Relaxed structures: SnSi3CGe3

The amount of Al in SnSi3CGe3 was varied, by putting it in place of one Si atom (next to 2 C) in cells of 32 and 16 atoms. In each cell the atoms and the lattice relaxed.

SnSi3CGe3 (Pmm2), relaxed in r2SCAN:
{"group": "Pmm2", "cell": {"a": 3.76, "b": 7.711, "c": 5.349}, "sites": [["C", "1b", 0, 0.5, 0.752], ["Ge", "1a", 0, 0, 0.7913], ["Ge", "2h", 0.5, 0.2911, 0.241], ["Si", "1d", 0.5, 0.5, 0.5667], ["Si", "2g", 0, 0.2986, 0.9722], ["Sn", "1c", 0.5, 0, 0.4636]]}

SnSi3CGe3 (Pmm2), relaxed in HSE06:
{"group": "Pmm2", "cell": {"a": 3.755, "b": 7.696, "c": 5.348}, "sites": [["C", "1b", 0, 0.5, 0.7516], ["Ge", "1a", 0, 0, 0.7908], ["Ge", "2h", 0.5, 0.2914, 0.2412], ["Si", "1d", 0.5, 0.5, 0.5683], ["Si", "2g", 0, 0.299, 0.9717], ["Sn", "1c", 0.5, 0, 0.4634]]}

Al substituting for Si (next to 2 C) in SnSi3CGe3 (Pmm2), 8.33% Al, relaxed in r2SCAN:
{"group": "Fmm2", "cell": {"a": 14.848, "b": 15.453, "c": 10.834}, "sites": [["Al", "4a", 0, 0, 0.667], ["C", "8d", 0.1243, 0, 0.2505], ["C", "8d", 0.1342, 0, 0.7548], ["Ge", "8c", 0, 0.102, 0.4949], ["Ge", "8c", 0, 0.103, 0.9932], ["Ge", "16e", 0.1242, 0.2497, 0.7706], ["Ge", "16e", 0.2485, 0.1046, 0.4977], ["Si", "4a", 0, 0, 0.1567], ["Si", "8d", 0.2491, 0, 0.1594], ["Si", "16e", 0.124, 0.1014, 0.3601], ["Si", "16e", 0.1281, 0.0999, 0.8615], ["Sn", "8b", 0.25, 0.25, 0.1053], ["Sn", "8c", 0, 0.2495, 0.6002]]}

Al substituting for Si (next to 2 C) in SnSi3CGe3 (Pmm2), 8.33% Al, relaxed in PBEsol:
{"group": "Fmm2", "cell": {"a": 14.61, "b": 15.537, "c": 10.809}, "sites": [["Al", "4a", 0, 0, 0.6738], ["C", "8d", 0.1242, 0, 0.2488], ["C", "8d", 0.1355, 0, 0.7542], ["Ge", "8c", 0, 0.0979, 0.4965], ["Ge", "8c", 0, 0.1004, 0.9937], ["Ge", "16e", 0.1214, 0.2498, 0.7744], ["Ge", "16e", 0.2482, 0.104, 0.4989], ["Si", "4a", 0, 0, 0.1596], ["Si", "8d", 0.248, 0, 0.1603], ["Si", "16e", 0.1238, 0.1002, 0.3582], ["Si", "16e", 0.1284, 0.0991, 0.86], ["Sn", "8b", 0.25, 0.25, 0.1047], ["Sn", "8c", 0, 0.249, 0.5922]]}

Al substituting for Si (next to 2 C) in SnSi3CGe3 (Pmm2), 8.33% Al, relaxed in HSE06:
{"group": "Fmm2", "cell": {"a": 14.804, "b": 15.443, "c": 10.839}, "sites": [["Al", "4a", 0, 0, 0.668], ["C", "8d", 0.1241, 0, 0.2503], ["C", "8d", 0.1349, 0, 0.755], ["Ge", "8c", 0, 0.1017, 0.4953], ["Ge", "8c", 0, 0.1026, 0.9932], ["Ge", "16e", 0.124, 0.2498, 0.7708], ["Ge", "16e", 0.2485, 0.1044, 0.4981], ["Si", "4a", 0, 0, 0.1575], ["Si", "8d", 0.2485, 0, 0.1601], ["Si", "16e", 0.124, 0.101, 0.3598], ["Si", "16e", 0.1282, 0.0995, 0.8612], ["Sn", "8b", 0.25, 0.25, 0.1047], ["Sn", "8c", 0, 0.2496, 0.5988]]}

Al substituting for Si (next to 2 C) in SnSi3CGe3 (Pmm2), 16.7% Al, relaxed in r2SCAN:
16
Lattice="-3.7371 0 -5.5024 3.7371 0 -5.5024 0 -7.5857 0" pbc="T T T"
Si -1.869 -3.793 -7.87
Al 1.869 -3.793 -7.74
C -0.106 -3.793 -6.842
Ge -0.003 0 -6.675
Si -0.04 -5.324 -5.66
Si -0.04 -2.262 -5.66
Ge -1.869 -5.312 -4.184
Ge 1.869 -5.348 -4.214
Ge -1.869 -2.274 -4.184
Ge 1.869 -2.238 -4.214
Sn -1.869 0 -2.966
Sn 1.869 0 -2.991
C 0.106 -3.793 -1.339
Ge 0.003 0 -1.173
Si 0.04 -5.324 -0.158
Si 0.04 -2.262 -0.158

Al substituting for Si (next to 2 C) in SnSi3CGe3 (Pmm2), 16.7% Al, relaxed in PBEsol:
16
Lattice="-3.7107 0 -5.5002 3.7107 0 -5.5002 0 -7.5633 0" pbc="T T T"
Si -1.855 -3.782 -7.856
Al 1.855 -3.782 -7.675
C -0.123 -3.782 -6.85
Ge -0.014 0 -6.66
Si -0.054 -5.301 -5.667
Si -0.054 -2.262 -5.667
Ge -1.855 -5.257 -4.158
Ge 1.855 -5.305 -4.229
Ge -1.855 -2.307 -4.158
Ge 1.855 -2.259 -4.229
Sn -1.855 0 -2.981
Sn 1.855 0 -3.026
C 0.123 -3.782 -1.35
Ge 0.014 0 -1.16
Si 0.054 -5.301 -0.167
Si 0.054 -2.262 -0.167

Al substituting for Si (next to 2 C) in SnSi3CGe3 (Pmm2), 16.7% Al, relaxed in HSE06:
16
Lattice="-3.7316 0 -5.506 3.7316 0 -5.506 0 -7.572 0" pbc="T T T"
Si -1.866 -3.786 -7.873
Al 1.866 -3.786 -7.723
C -0.112 -3.786 -6.848
Ge -0.007 0 -6.679
Si -0.043 -5.309 -5.667
Si -0.043 -2.263 -5.667
Ge -1.866 -5.289 -4.182
Ge 1.866 -5.334 -4.219
Ge -1.866 -2.283 -4.182
Ge 1.866 -2.238 -4.219
Sn -1.866 0 -2.971
Sn 1.866 0 -3.005
C 0.112 -3.786 -1.342
Ge 0.007 0 -1.173
Si 0.043 -5.309 -0.161
Si 0.043 -2.263 -0.161
